Hf2TiSe4S2 (P-1)

Hf2TiSe4S2 was modelled from Hf2TiSe6 (R-3; itself made from HfSe2 by substitution) by replacing 33.3% of the Se by S in an ordered pattern.

How was it computed?
Our DFT code relaxed the cell in r2SCAN+D3(BJ), with our DFT code's soft PAW datasets, plane waves to 500 eV, Gaussian smearing of 0.1 eV. A copy was also relaxed with the hybrid HSE06+D3(BJ) (VASP) and rVV10 (our DFT code).

Computing times, on virtual CPUs of a shared AMD EPYC server
Method | k-points | One run
r2SCAN+D3(BJ) (our DFT code) | 6×6×6 | 3.2 min on 2 CPUs
rVV10 (our DFT code) | 6×6×6 | 2.2 min on 1 CPU
HSE03 (VASP) | 3×3×3 | not given
HSE06+D3(BJ) (VASP) | 3×3×3 | not given
One run is the wall time to compute the 9-atom cell from scratch, at fixed geometry with those k-points, plus any analysis of its bands, orbitals and charges, which differs between methods. Semilocal runs correct the energies, forces and stresses of HSE03 (VASP) and HSE06+D3(BJ) (VASP) for a coarse k-mesh, and a single run's time leaves them out.

The formation energy's elemental references include the S8 molecule. HSE06+D3(BJ) (VASP): In tests on layered crystals, this functional made a layer's own lattice about 1% too small, and put the layers about 3% too close. The HSE06+D3(BJ) k-mesh is coarse, which can put its gap about 0.05 eV off.

Where are the atoms?
The crystal is triclinic (P-1). Its primitive cell in extended XYZ format, in Å:
9
Lattice="-3.1528 -1.8088 -6.0665 0.0125 3.6565 -6.0852 3.1624 -1.7999 -6.0744" pbc="T T T"
Ti 0 0 0
Se -1.109 -1.786 -7.631
Se 1.132 1.833 -10.595
Se -1.029 1.885 -7.641
Se 1.051 -1.837 -10.585
S -2.125 0.1 -10.764
S 2.147 -0.052 -7.462
Hf -0.021 0.012 -12.158
Hf 0.043 0.036 -6.068

What is known of its stability?
At 0 K, r2SCAN+D3(BJ) finds no imaginary vibration at the zone centre.

What does the calculation predict?
Property | r2SCAN+D3(BJ) | HSE06+D3(BJ) | rVV10
Band gap (eV) | 0.46 | 0.59 | 0.16
Formation energy (eV/atom) | −1.562 | −1.545 | −1.333
Volume per atom (Å³) | 23.28 | 21.61 | 23.82
Bulk modulus (GPa) | n/a | n/a | 37
Harmonic-mean hole mass (m_e) | 0.30 | n/a | n/a

In r2SCAN+D3(BJ) the gap is indirect; the valence edge is mainly Se p and S p; the conduction edge is mainly Ti d and Hf d.